Relaxed structures: SnSi3

Hydrostatic pressure was applied to SnSi3. The atoms and the lattice relaxed at each pressure.

SnSi3 (P-3m1), at 1.5 GPa, relaxed in r2SCAN (VASP):
{"group": "P-3m1", "cell": {"a": 4.0, "c": 13.298}, "sites": [["Si", "2d", "1/3", "2/3", 0.0266], ["Si", "2d", "1/3", "2/3", 0.5274], ["Si", "2d", "1/3", "2/3", 0.7039], ["Sn", "2d", "1/3", "2/3", 0.2215]]}

SnSi3 (P-3m1), at 1.5 GPa, relaxed in PBEsol (VASP):
{"group": "P-3m1", "cell": {"a": 3.988, "c": 13.258}, "sites": [["Si", "2d", "1/3", "2/3", 0.0262], ["Si", "2d", "1/3", "2/3", 0.527], ["Si", "2d", "1/3", "2/3", 0.7037], ["Sn", "2d", "1/3", "2/3", 0.2208]]}

SnSi3 (P-3m1), at 3 GPa, relaxed in r2SCAN (VASP):
{"group": "P-3m1", "cell": {"a": 3.976, "c": 13.227}, "sites": [["Si", "2d", "1/3", "2/3", 0.0264], ["Si", "2d", "1/3", "2/3", 0.5273], ["Si", "2d", "1/3", "2/3", 0.7039], ["Sn", "2d", "1/3", "2/3", 0.2211]]}

SnSi3 (P-3m1), at 3 GPa, relaxed in PBEsol (VASP):
{"group": "P-3m1", "cell": {"a": 3.963, "c": 13.184}, "sites": [["Si", "2d", "1/3", "2/3", 0.026], ["Si", "2d", "1/3", "2/3", 0.5269], ["Si", "2d", "1/3", "2/3", 0.7036], ["Sn", "2d", "1/3", "2/3", 0.2205]]}

SnSi3 (P-3m1), at 4.5 GPa, relaxed in r2SCAN (VASP):
{"group": "P-3m1", "cell": {"a": 3.953, "c": 13.162}, "sites": [["Si", "2d", "1/3", "2/3", 0.0263], ["Si", "2d", "1/3", "2/3", 0.5272], ["Si", "2d", "1/3", "2/3", 0.7037], ["Sn", "2d", "1/3", "2/3", 0.2208]]}

SnSi3 (P-3m1), at 4.5 GPa, relaxed in PBEsol (VASP):
{"group": "P-3m1", "cell": {"a": 3.939, "c": 13.117}, "sites": [["Si", "2d", "1/3", "2/3", 0.0257], ["Si", "2d", "1/3", "2/3", 0.5267], ["Si", "2d", "1/3", "2/3", 0.7034], ["Sn", "2d", "1/3", "2/3", 0.22]]}

SnSi3 (P-3m1), at 6 GPa, relaxed in r2SCAN (VASP):
{"group": "P-3m1", "cell": {"a": 3.932, "c": 13.102}, "sites": [["Si", "2d", "1/3", "2/3", 0.0261], ["Si", "2d", "1/3", "2/3", 0.5271], ["Si", "2d", "1/3", "2/3", 0.7036], ["Sn", "2d", "1/3", "2/3", 0.2204]]}

SnSi3 (P-3m1), at 6 GPa, relaxed in PBEsol (VASP):
{"group": "P-3m1", "cell": {"a": 3.917, "c": 13.052}, "sites": [["Si", "2d", "1/3", "2/3", 0.0254], ["Si", "2d", "1/3", "2/3", 0.5265], ["Si", "2d", "1/3", "2/3", 0.7031], ["Sn", "2d", "1/3", "2/3", 0.2196]]}
